Relaxed structures: Sr3GeSe4

One point defect at a time was put into Sr3GeSe4: Ge vacancy; O interstitial. The perfect cell has 32 atoms. Its lattice was held, and the atoms relaxed.

Sr3GeSe4 (Pmn21), relaxed in HSE06:
{"group": "Pmn2_1", "cell": {"a": 12.338, "b": 6.226, "c": 6.227}, "sites": [["Ge", "2a", 0, 0.7826, 0.4617], ["Se", "2a", 0, 0.1892, 0.4952], ["Se", "2a", 0, 0.7489, 0.0551], ["Se", "4b", 0.2456, 0.7491, 0.4959], ["Sr", "2a", 0, 0.2445, 0.9995], ["Sr", "4b", 0.2499, 0.2482, 0.4978]]}

Sr3GeSe4 (Pmn21), relaxed in PBEsol:
{"group": "Pmn2_1", "cell": {"a": 12.164, "b": 6.145, "c": 6.145}, "sites": [["Ge", "2a", 0, 0.7813, 0.4639], ["Se", "2a", 0, 0.1976, 0.4965], ["Se", "2a", 0, 0.7479, 0.0477], ["Se", "4b", 0.2436, 0.7495, 0.4969], ["Sr", "2a", 0, 0.2445, 0.9997], ["Sr", "4b", 0.2499, 0.2487, 0.4985]]}

Sr3GeSe4 (Pmn21), relaxed in r2SCAN:
{"group": "Pmn2_1", "cell": {"a": 12.354, "b": 6.228, "c": 6.229}, "sites": [["Ge", "2a", 0, 0.7838, 0.4609], ["Se", "2a", 0, 0.1905, 0.4954], ["Se", "2a", 0, 0.7492, 0.0543], ["Se", "4b", 0.2462, 0.749, 0.4964], ["Sr", "2a", 0, 0.2452, 0.9992], ["Sr", "4b", 0.2499, 0.2484, 0.4981]]}

Sr3GeSe4 (Pmn21), relaxed in r2SCAN+rVV10:
{"group": "Pmn2_1", "cell": {"a": 12.28, "b": 6.191, "c": 6.191}, "sites": [["Ge", "2a", 0, 0.782, 0.4627], ["Se", "2a", 0, 0.1922, 0.4959], ["Se", "2a", 0, 0.7485, 0.0526], ["Se", "4b", 0.2455, 0.7492, 0.4965], ["Sr", "2a", 0, 0.2454, 0.9989], ["Sr", "4b", 0.2499, 0.2487, 0.4979]]}

A neutral Ge vacancy in Sr3GeSe4 (Pmn21), 32-atom cell, relaxed in HSE06 (doubtful: the cell, or its vacuum, may be too small for this result):
31
Lattice="0 6.2265 6.2272 0 -6.2265 6.2272 12.3384 0 0" pbc="T T T"
Ge 0.421 -1.582 3.097
Se 2.905 -1.581 3.099
Se 9.121 -1.585 3.094
Sr 6.17 -1.549 3.131
Se 0.042 0.935 3.097
Sr 9.252 1.514 3.086
Sr 3.084 1.602 3.139
Se 6.156 1.525 3.475
Se 0.042 -1.582 5.615
Ge 6.018 -4.887 6.019
Ge 6.275 1.321 6.001
Sr 3.068 4.638 6.144
Sr 0.005 -4.696 6.21
Se 3.172 -4.691 6.215
Se 9.283 -4.689 6.218
Sr 9.252 -1.593 6.194
Se 6.156 -1.204 6.204
Se 3.071 1.545 6.225
Se 9.165 1.529 6.208
Sr 12.317 1.53 6.21
Sr 9.236 4.681 6.236
Se 6.11 5.036 6.235
Sr 3.084 -1.54 6.282
Se 0.028 4.644 6.809
Se 3.071 -1.585 9.321
Se 9.265 -1.578 9.328
Sr 3.068 1.464 9.318
Se 0.028 2.129 9.324
Sr 6.196 -1.547 9.359
Sr 9.236 1.557 9.361
Se 6.11 1.555 9.717

A neutral Ge vacancy in Sr3GeSe4 (Pmn21), 32-atom cell, relaxed in PBEsol (doubtful: the cell, or its vacuum, may be too small for this result):
31
Lattice="0 6.1446 6.1454 0 -6.1446 6.1454 12.1641 0 0" pbc="T T T"
Ge 0.373 -1.56 3.058
Se 2.88 -1.553 3.065
Se 9.039 -1.558 3.06
Sr 6.087 -1.529 3.089
Se 0.02 0.963 3.058
Sr 9.112 1.503 3.068
Sr 3.036 1.583 3.078
Se 6.057 1.51 3.38
Se 0.02 -1.56 5.581
Ge 6.077 -4.815 5.947
Ge 6.089 1.312 5.93
Se 3.099 -4.62 6.143
Se 9.052 -4.63 6.133
Sr 12.153 -4.633 6.13
Sr 9.112 -1.55 6.121
Se 6.057 -1.238 6.128
Se 3.098 1.527 6.145
Se 9.048 1.515 6.133
Sr 12.152 1.511 6.129
Sr 3.037 4.604 6.077
Sr 3.036 -1.539 6.201
Sr 9.11 4.597 6.15
Se 6.055 4.921 6.157
Se 0.019 4.584 6.682
Se 3.006 -1.553 9.21
Se 9.158 -1.558 9.206
Sr 6.106 -1.528 9.235
Sr 3.037 1.459 9.223
Sr 9.11 1.532 9.216
Se 0.019 2.064 9.203
Se 6.055 1.538 9.54

A neutral Ge vacancy in Sr3GeSe4 (Pmn21), 32-atom cell, relaxed in r2SCAN (doubtful: the cell, or its vacuum, may be too small for this result):
31
Lattice="0 6.2283 6.229 0 -6.2283 6.229 12.3542 0 0" pbc="T T T"
Ge 0.423 -1.581 3.099
Se 2.92 -1.58 3.101
Sr 6.171 -1.551 3.13
Se 9.128 -1.584 3.097
Se 0.042 0.956 3.099
Sr 9.266 1.516 3.084
Sr 3.09 1.603 3.143
Se 6.168 1.528 3.471
Se 0.042 -1.582 5.637
Ge 6.009 -4.895 6.014
Ge 6.305 1.318 5.999
Sr 3.071 4.636 6.147
Sr 0.007 -4.696 6.213
Se 3.173 -4.692 6.217
Se 9.304 -4.688 6.221
Sr 9.266 -1.596 6.197
Se 6.168 -1.21 6.209
Se 3.061 1.547 6.228
Se 9.177 1.53 6.211
Sr 12.329 1.532 6.213
Sr 9.248 4.686 6.24
Se 6.117 5.03 6.236
Sr 3.09 -1.538 6.284
Se 0.024 4.647 6.793
Se 3.069 -1.585 9.325
Se 9.284 -1.577 9.333
Sr 3.071 1.466 9.318
Se 0.024 2.112 9.328
Sr 6.205 -1.55 9.36
Sr 9.248 1.559 9.367
Se 6.117 1.555 9.711

A neutral Ge vacancy in Sr3GeSe4 (Pmn21), 32-atom cell, relaxed in r2SCAN+rVV10 (doubtful: the cell, or its vacuum, may be too small for this result):
31
Lattice="0 6.1908 6.1914 0 -6.1908 6.1914 12.2801 0 0" pbc="T T T"
Ge 0.404 -1.572 3.081
Se 2.903 -1.569 3.084
Se 9.094 -1.573 3.079
Sr 6.134 -1.544 3.108
Se 0.033 0.962 3.08
Sr 9.209 1.509 3.072
Sr 3.068 1.593 3.116
Se 6.126 1.521 3.438
Se 0.033 -1.572 5.614
Ge 6.029 -4.859 5.985
Ge 6.234 1.319 5.972
Sr 3.056 4.617 6.115
Sr -0.001 -4.668 6.176
Se 3.149 -4.659 6.184
Se 9.208 -4.662 6.182
Sr 9.209 -1.581 6.162
Sr 3.068 -1.537 6.246
Se 6.126 -1.215 6.174
Se 3.067 1.538 6.191
Se 9.12 1.523 6.176
Sr 12.257 1.522 6.175
Sr 9.196 4.648 6.199
Se 6.093 4.987 6.198
Se 0.021 4.619 6.741
Se 3.033 -1.571 9.272
Se 9.25 -1.569 9.275
Sr 6.168 -1.544 9.3
Sr 3.056 1.462 9.27
Sr 9.196 1.546 9.301
Se 0.021 2.088 9.272
Se 6.093 1.545 9.64

A neutral O interstitial in Sr3GeSe4 (Pmn21), 32-atom cell, relaxed in HSE06:
33
Lattice="0 6.2265 6.2272 0 -6.2265 6.2272 12.3384 0 0" pbc="T T T"
Ge 12.131 -1.394 2.83
Sr 9.031 1.502 2.909
Se 9.288 -1.624 3.005
Se 12.184 1.136 2.993
Se 3.062 -1.604 3.066
Sr 2.97 1.527 3.052
Sr 6.106 -1.456 3.176
Se 5.996 1.572 3.711
Se 9.413 -4.946 5.91
Ge 6.983 -4.848 6.01
Se 9.239 1.412 6.042
Sr 0.059 -4.786 6.147
Sr 12.272 1.421 6.124
Ge 5.755 1.513 6.143
Sr 9.282 4.428 6.12
Se 3.02 -4.669 6.206
Sr 9.03 -1.731 6.171
Sr 2.982 -1.604 6.2
Se 5.999 -0.919 6.211
Se 3.05 1.552 6.198
Sr 3.092 4.713 6.198
Se 6.297 5.341 6.332
Se 12.191 -1.656 6.5
Se 12.318 4.576 6.529
O 7.016 -3.63 7.228
Sr 6.198 -1.834 9.029
Ge 12.162 -1.429 9.027
Sr 9.282 1.467 9.063
Se 9.346 -1.622 9.238
Se 12.328 1.103 9.22
Se 3.129 -1.585 9.312
Sr 3.092 1.507 9.367
Se 6.299 1.704 9.974

A neutral O interstitial in Sr3GeSe4 (Pmn21), 32-atom cell, relaxed in PBEsol:
33
Lattice="0 6.1446 6.1454 0 -6.1446 6.1454 12.1641 0 0" pbc="T T T"
Ge 12.017 -1.384 2.805
Sr 8.902 1.476 2.852
Se 2.963 -1.567 3.034
Se 9.147 -1.618 2.978
Se 12.017 1.169 2.957
Sr 2.923 1.518 3.021
Sr 6.012 -1.439 3.14
Se 5.916 1.571 3.636
Se 9.294 -4.909 5.831
Ge 6.856 -4.794 5.923
Se 9.066 1.362 5.953
Sr 12.089 1.395 6.04
Sr 9.148 4.347 6.05
Sr 0.079 -4.724 6.064
Se 3.033 -4.605 6.128
Sr 8.891 -1.753 6.103
Sr 2.936 -1.572 6.125
Se 3.006 1.541 6.125
Ge 5.719 1.53 6.081
Sr 3.043 4.642 6.121
Se 5.92 -0.911 6.153
Se 6.178 5.206 6.232
Se 12.024 -1.644 6.374
Se 12.155 4.507 6.4
O 6.927 -3.551 7.139
Ge 12.053 -1.414 8.924
Sr 9.154 1.435 8.943
Sr 6.103 -1.744 8.975
Se 9.221 -1.612 9.134
Se 0.002 1.143 9.105
Se 3.015 -1.555 9.191
Sr 3.043 1.5 9.236
Se 6.183 1.654 9.777

A neutral O interstitial in Sr3GeSe4 (Pmn21), 32-atom cell, relaxed in r2SCAN:
33
Lattice="0 6.2283 6.229 0 -6.2283 6.229 12.3542 0 0" pbc="T T T"
Ge 12.128 -1.388 2.825
Sr 9.035 1.506 2.902
Se 9.295 -1.625 3.005
Se 12.195 1.143 2.99
Se 3.081 -1.605 3.073
Sr 2.972 1.528 3.052
Sr 6.115 -1.456 3.181
Se 6.002 1.581 3.706
Se 9.434 -4.95 5.911
Ge 6.998 -4.852 6.012
Se 9.258 1.407 6.04
Sr 0.064 -4.788 6.143
Sr 12.288 1.42 6.12
Ge 5.742 1.51 6.142
Sr 9.298 4.425 6.12
Se 3.033 -4.673 6.21
Sr 9.035 -1.74 6.173
Sr 2.985 -1.609 6.208
Se 6.007 -0.925 6.225
Se 3.042 1.547 6.199
Sr 3.102 4.709 6.206
Se 6.305 5.331 6.331
Se 12.204 -1.66 6.496
Se 12.337 4.574 6.524
O 7.037 -3.629 7.233
Ge 12.164 -1.422 9.024
Sr 6.204 -1.806 9.064
Sr 9.297 1.469 9.063
Se 9.352 -1.622 9.241
Se 12.347 1.112 9.221
Se 3.14 -1.585 9.323
Sr 3.102 1.51 9.37
Se 6.308 1.7 9.968

A neutral O interstitial in Sr3GeSe4 (Pmn21), 32-atom cell, relaxed in r2SCAN+rVV10:
33
Lattice="0 6.1908 6.1914 0 -6.1908 6.1914 12.2801 0 0" pbc="T T T"
Ge 12.083 -1.389 2.816
Sr 8.976 1.495 2.873
Se 9.232 -1.621 2.991
Se 12.124 1.146 2.97
Sr 2.953 1.527 3.036
Se 3.038 -1.587 3.058
Sr 6.076 -1.448 3.162
Se 5.967 1.583 3.682
Se 9.38 -4.93 5.873
Ge 6.943 -4.827 5.971
Se 9.186 1.385 5.996
Sr 0.074 -4.758 6.1
Sr 8.974 -1.748 6.139
Sr 12.211 1.41 6.077
Ge 5.725 1.518 6.117
Sr 9.24 4.388 6.085
Se 3.044 -4.642 6.174
Sr 2.967 -1.594 6.173
Se 5.972 -0.916 6.199
Se 3.024 1.542 6.164
Sr 3.084 4.677 6.169
Se 6.257 5.277 6.283
Se 12.133 -1.656 6.449
Se 12.269 4.542 6.474
O 6.993 -3.602 7.187
Sr 6.164 -1.76 9.042
Ge 12.117 -1.421 8.982
Sr 9.241 1.456 9.004
Se 9.299 -1.616 9.191
Se 12.278 1.119 9.166
Se 3.094 -1.569 9.267
Sr 3.083 1.508 9.308
Se 6.259 1.676 9.885
